ZrFe4Ge2 (P42/mnm)

ZrFe4Ge2 was built from ZrFe4Si2 (P42/mnm) by replacing Si by Ge.

The geometry is from PBEsol (our DFT code, 420 eV cutoff) under symmetry constraints. Values from the hybrid HSE06 (our DFT code), the machine-learned potential MACE-MPA-0 and r2SCAN (our DFT code) follow a separate relaxation.

Computing times, on virtual CPUs of a shared AMD EPYC server
Method | k-points | One run
PBEsol (our DFT code) | 5×5×8 | 79 s on 1 CPU
r2SCAN (our DFT code) | 5×5×8 | 46 s on 2 CPUs
rMS-RPBEl (VASP) | 5×5×8 | not given
HSE06 (our DFT code) | 5×5×8 | 72 s on 16 CPUs
HISS (our DFT code) | 5×5×8 | 87 s on 16 CPUs
MACE-MPA-0 | n/a | under 1 s on 1 CPU
PBEsol+DMFT (w2dynamics) | 10×6×6 | not given
One run is the wall time to compute the 14-atom cell from scratch, at fixed geometry with those k-points, plus any analysis of its bands, orbitals and charges, which differs between methods. DMFT's k-points and times are for primitive cells, which can have fewer atoms, and one run covers its bands and all the iterations of its loop.

HSE06 tends to make a metal's bands too wide and its moments too large, so a GGA is often nearer to measurement. The density of states is a broadened average over interpolated bands, and can be 20% or more from the value at the Fermi level itself. Bulk ZrFe4Ge2 was computed with parallel spins. At its relaxed geometry under PBEsol, the lower of two antiparallel starts ends within 15 meV per magnetic atom, so the true order is left open.

Formation energy (eV/atom): PBEsol gives −0.375, MACE-MPA-0 gives −0.286
Spin moment per atom (μB): PBEsol gives 0.53, HSE06 gives 1.61, r2SCAN gives 1.40
Volume per atom (Å³): PBEsol gives 12.94, MACE-MPA-0 gives 13.62
Bulk modulus (GPa): PBEsol gives 199
Density of states within 0.4 eV of E_F (states/eV per atom): PBEsol gives 0.93, HSE06 gives 0.39, r2SCAN gives 0.66
Shear modulus (GPa): PBEsol gives 92
Debye temperature from elasticity (K): PBEsol gives 468

It has no band gap in PBEsol, and the states at the Fermi level are mainly Fe d. It has none in HSE06 or HISS either. Dynamical mean-field theory (PBEsol+DMFT in w2dynamics; U = 6.6 eV and J = 0.82 eV on Fe d) describes the paramagnet at 600 K. Such results depend on U and J. The paramagnet is a metal whose quasiparticles are damped, so its mass enhancement is rough. It has a mass enhancement of 2.0 and unscreened d moments of up to 0.7 μB.

At 0 K, PBEsol finds no imaginary vibration at the zone centre, though r2SCAN finds it unstable against strain.

{"space_group": "P42/mnm (No. 136)", "abc_angstrom": [6.941, 6.941, 3.759], "angles": [90, 90, 90], "sites": [["Ge", "4f", 0.2848, 0.2848, 0], ["Fe", "8i", 0.1395, 0.5896, 0], ["Zr", "2a", 0, 0, 0]]}